Relaxed structures: Mg2InGa3O8

In Mg2InGa3O8, a fraction x of the Mg atoms was replaced by Cd. Every composition used one cell of 14 atoms with 2 of these sites, and the atoms and the lattice relaxed.

Mg2InGa3O8 (R-3m), relaxed in PBE+D3 (GPAW):
{"group": "R-3m", "cell": {"a": 6.03, "c": 15.098}, "sites": [["Ga", "9d", 0, 0.5, 0.5], ["In", "3a", 0, 0, 0], ["Mg", "6c", 0, 0, 0.3766], ["O", "6c", 0, 0, 0.2406], ["O", "18h", 0.0192, 0.5096, 0.7591]]}

Mg2InGa3O8 (R-3m), relaxed in PW91 (SIESTA):
{"group": "R-3m", "cell": {"a": 6.081, "c": 15.241}, "sites": [["Ga", "9d", 0, 0.5, 0.5], ["In", "3a", 0, 0, 0], ["Mg", "6c", 0, 0, 0.3773], ["O", "6c", 0, 0, 0.2402], ["O", "18h", 0.021, 0.5105, 0.7601]]}

MgCdInGa3O8 (R3m), relaxed in PBE+D3 (GPAW):
{"group": "R3m", "cell": {"a": 6.114, "c": 15.403}, "sites": [["Cd", "3a", 0, 0, 0.6273], ["Ga", "9b", 0.1677, 0.3354, 0.8331], ["In", "3a", 0, 0, 0.0001], ["Mg", "3a", 0, 0, 0.3773], ["O", "3a", 0, 0, 0.2395], ["O", "3a", 0, 0, 0.7662], ["O", "9b", 0.0214, 0.5107, 0.7588], ["O", "9b", 0.1843, 0.3685, 0.5714]]}

MgCdInGa3O8 (R3m), relaxed in PW91 (SIESTA):
{"group": "R3m", "cell": {"a": 6.165, "c": 15.533}, "sites": [["Cd", "3a", 0, 0, 0.6267], ["Ga", "9b", 0.1674, 0.3348, 0.8332], ["In", "3a", 0, 0, 0.0002], ["Mg", "3a", 0, 0, 0.3779], ["O", "3a", 0, 0, 0.2392], ["O", "3a", 0, 0, 0.7662], ["O", "9b", 0.0231, 0.5115, 0.7596], ["O", "9b", 0.1848, 0.3697, 0.5705]]}
